Relaxed structures: WMo

Biaxial strain was applied to WMo in the (010) plane. Positive strain is tensile. Indices refer to the conventional cell of the ordered crystal (Cmmm). On the cubic axes of the simpler crystal in which Mo and W aren't told apart, (010) is of the type {110}. The atoms and the rest of the lattice relaxed, so that the only stress is the imposed one.

WMo (Cmmm), relaxed in PW91 (GPAW):
{"group": "Cmmm", "cell": {"a": 3.169, "b": 4.49, "c": 4.488}, "sites": [["Mo", "2a", 0, 0, 0], ["W", "2c", 0, 0.5, 0.5]]}

WMo (Cmmm), relaxed in LAK (VASP):
{"group": "Cmmm", "cell": {"a": 3.201, "b": 4.537, "c": 4.526}, "sites": [["Mo", "2a", 0, 0, 0], ["W", "2c", 0, 0.5, 0.5]]}

WMo (Cmmm), -1.5% biaxial strain in the (010) plane, relaxed in PBE (Quantum ESPRESSO):
{"group": "Cmmm", "cell": {"a": 3.119, "b": 4.549, "c": 4.419}, "sites": [["Mo", "2a", 0, 0, 0], ["W", "2c", 0, 0.5, 0.5]]}

WMo (Cmmm), -1.5% biaxial strain in the (010) plane, relaxed in PW91 (GPAW):
{"group": "Cmmm", "cell": {"a": 3.121, "b": 4.55, "c": 4.421}, "sites": [["Mo", "2a", 0, 0, 0], ["W", "2c", 0, 0.5, 0.5]]}

WMo (Cmmm), -1.5% biaxial strain in the (010) plane, relaxed in LAK (VASP):
{"group": "Cmmm", "cell": {"a": 3.153, "b": 4.593, "c": 4.458}, "sites": [["Mo", "2a", 0, 0, 0], ["W", "2c", 0, 0.5, 0.5]]}

WMo (Cmmm), -0.75% biaxial strain in the (010) plane, relaxed in PBE (Quantum ESPRESSO):
{"group": "Cmmm", "cell": {"a": 3.143, "b": 4.518, "c": 4.453}, "sites": [["Mo", "2a", 0, 0, 0], ["W", "2c", 0, 0.5, 0.5]]}

WMo (Cmmm), -0.75% biaxial strain in the (010) plane, relaxed in PW91 (GPAW):
{"group": "Cmmm", "cell": {"a": 3.145, "b": 4.52, "c": 4.454}, "sites": [["Mo", "2a", 0, 0, 0], ["W", "2c", 0, 0.5, 0.5]]}

WMo (Cmmm), -0.75% biaxial strain in the (010) plane, relaxed in LAK (VASP):
{"group": "Cmmm", "cell": {"a": 3.177, "b": 4.565, "c": 4.492}, "sites": [["Mo", "2a", 0, 0, 0], ["W", "2c", 0, 0.5, 0.5]]}

WMo (Cmmm), +0.75% biaxial strain in the (010) plane, relaxed in PBE (Quantum ESPRESSO):
{"group": "Cmmm", "cell": {"a": 3.191, "b": 4.457, "c": 4.52}, "sites": [["Mo", "2a", 0, 0, 0], ["W", "2c", 0, 0.5, 0.5]]}

WMo (Cmmm), +0.75% biaxial strain in the (010) plane, relaxed in PW91 (GPAW):
{"group": "Cmmm", "cell": {"a": 3.192, "b": 4.46, "c": 4.521}, "sites": [["Mo", "2a", 0, 0, 0], ["W", "2c", 0, 0.5, 0.5]]}

WMo (Cmmm), +0.75% biaxial strain in the (010) plane, relaxed in LAK (VASP):
{"group": "Cmmm", "cell": {"a": 3.225, "b": 4.509, "c": 4.56}, "sites": [["Mo", "2a", 0, 0, 0], ["W", "2c", 0, 0.5, 0.5]]}

WMo (Cmmm), +1.5% biaxial strain in the (010) plane, relaxed in PBE (Quantum ESPRESSO):
{"group": "Cmmm", "cell": {"a": 3.214, "b": 4.427, "c": 4.554}, "sites": [["Mo", "2a", 0, 0, 0], ["W", "2c", 0, 0.5, 0.5]]}

WMo (Cmmm), +1.5% biaxial strain in the (010) plane, relaxed in PW91 (GPAW):
{"group": "Cmmm", "cell": {"a": 3.216, "b": 4.43, "c": 4.555}, "sites": [["Mo", "2a", 0, 0, 0], ["W", "2c", 0, 0.5, 0.5]]}

WMo (Cmmm), +1.5% biaxial strain in the (010) plane, relaxed in LAK (VASP):
{"group": "Cmmm", "cell": {"a": 3.249, "b": 4.48, "c": 4.594}, "sites": [["Mo", "2a", 0, 0, 0], ["W", "2c", 0, 0.5, 0.5]]}

WMo (Cmmm), +1.5% biaxial strain in the (010) plane, other dimensions held, relaxed in PBE (Quantum ESPRESSO):
{"group": "Cmmm", "cell": {"a": 3.214, "b": 4.487, "c": 4.554}, "sites": [["Mo", "2a", 0, 0, 0], ["W", "2c", 0, 0.5, 0.5]]}

WMo (Cmmm), +1.5% biaxial strain in the (010) plane, other dimensions held, relaxed in PW91 (GPAW):
{"group": "Cmmm", "cell": {"a": 3.216, "b": 4.49, "c": 4.555}, "sites": [["Mo", "2a", 0, 0, 0], ["W", "2c", 0, 0.5, 0.5]]}

WMo (Cmmm), +1.5% biaxial strain in the (010) plane, other dimensions held, relaxed in LAK (VASP):
{"group": "Cmmm", "cell": {"a": 3.249, "b": 4.537, "c": 4.594}, "sites": [["Mo", "2a", 0, 0, 0], ["W", "2c", 0, 0.5, 0.5]]}
